Relaxed structures: K2AuP

In K2AuP, one P atom in 8 was replaced by Se or Bi. All runs used one cell of 32 atoms, in which the atoms and the lattice relaxed.

Se substituting for P in K2AuP (Cmcm), 1 in 8, spin-polarized, relaxed in r2SCAN (VASP):
{"group": "Amm2", "cell": {"a": 9.747, "b": 12.276, "c": 15.024}, "sites": [["Au", "4d", 0, 0.1233, 0.1248], ["Au", "4d", 0, 0.1265, 0.6261], ["Au", "4e", 0.5, 0.1144, 0.3883], ["Au", "4e", 0.5, 0.125, 0.8727], ["K", "4c", 0.1721, 0, 0.8027], ["K", "4c", 0.1761, 0, 0.3044], ["K", "4c", 0.3241, 0, 0.0456], ["K", "4c", 0.3248, 0, 0.5592], ["K", "8f", 0.1703, 0.2493, 0.4477], ["K", "8f", 0.3287, 0.25, 0.1969], ["P", "2a", 0, 0, 0.5036], ["P", "2a", 0, 0, 0.9998], ["P", "2b", 0.5, 0, 0.7492], ["P", "4d", 0, 0.2471, 0.2487], ["P", "4e", 0.5, 0.2471, 0.9958], ["Se", "2b", 0.5, 0, 0.2323]]}

Se substituting for P in K2AuP (Cmcm), 1 in 8, spin-polarized, relaxed in PBEsol (VASP):
{"group": "Amm2", "cell": {"a": 9.709, "b": 12.112, "c": 14.906}, "sites": [["Au", "4d", 0, 0.1235, 0.1249], ["Au", "4d", 0, 0.1264, 0.626], ["Au", "4e", 0.5, 0.1163, 0.3854], ["Au", "4e", 0.5, 0.1261, 0.8731], ["K", "4c", 0.1723, 0, 0.803], ["K", "4c", 0.1747, 0, 0.3044], ["K", "4c", 0.3227, 0, 0.0462], ["K", "4c", 0.3245, 0, 0.5583], ["K", "8f", 0.1707, 0.2495, 0.4476], ["K", "8f", 0.3267, 0.2488, 0.6967], ["P", "2a", 0, 0, 0.5025], ["P", "2a", 0, 0, 0.999], ["P", "2b", 0.5, 0, 0.7495], ["P", "4d", 0, 0.2473, 0.2499], ["P", "4e", 0.5, 0.249, 0.9974], ["Se", "2b", 0.5, 0, 0.2349]]}

Bi substituting for P in K2AuP (Cmcm), 1 in 8, relaxed in r2SCAN (VASP):
{"group": "Amm2", "cell": {"a": 9.892, "b": 12.743, "c": 14.815}, "sites": [["Au", "4d", 0, 0.1244, 0.1227], ["Au", "4d", 0, 0.126, 0.6248], ["Au", "4e", 0.5, 0.1177, 0.8718], ["Au", "4e", 0.5, 0.1446, 0.3902], ["Bi", "2b", 0.5, 0, 0.2542], ["K", "4c", 0.1596, 0, 0.3018], ["K", "4c", 0.1718, 0, 0.7988], ["K", "4c", 0.3227, 0, 0.0463], ["K", "4c", 0.3273, 0, 0.5476], ["K", "8f", 0.1725, 0.2481, 0.9484], ["K", "8f", 0.3264, 0.2468, 0.6985], ["P", "2a", 0, 0, 0.0005], ["P", "2a", 0, 0, 0.5046], ["P", "2b", 0.5, 0, 0.7449], ["P", "4d", 0, 0.2483, 0.2455], ["P", "4e", 0.5, 0.2273, 0.0044]]}

Bi substituting for P in K2AuP (Cmcm), 1 in 8, relaxed in PBEsol (VASP):
{"group": "Amm2", "cell": {"a": 9.838, "b": 12.541, "c": 14.752}, "sites": [["Au", "4d", 0, 0.1245, 0.123], ["Au", "4d", 0, 0.1258, 0.6247], ["Au", "4e", 0.5, 0.1177, 0.8721], ["Au", "4e", 0.5, 0.1445, 0.3895], ["Bi", "2b", 0.5, 0, 0.2525], ["K", "4c", 0.161, 0, 0.3023], ["K", "4c", 0.1726, 0, 0.7994], ["K", "4c", 0.3216, 0, 0.0466], ["K", "4c", 0.3265, 0, 0.5483], ["K", "8f", 0.1733, 0.2481, 0.948], ["K", "8f", 0.3253, 0.2467, 0.6981], ["P", "2a", 0, 0, 0.5034], ["P", "2a", 0, 0, 0], ["P", "2b", 0.5, 0, 0.7445], ["P", "4d", 0, 0.2486, 0.2464], ["P", "4e", 0.5, 0.2277, 0.0053]]}
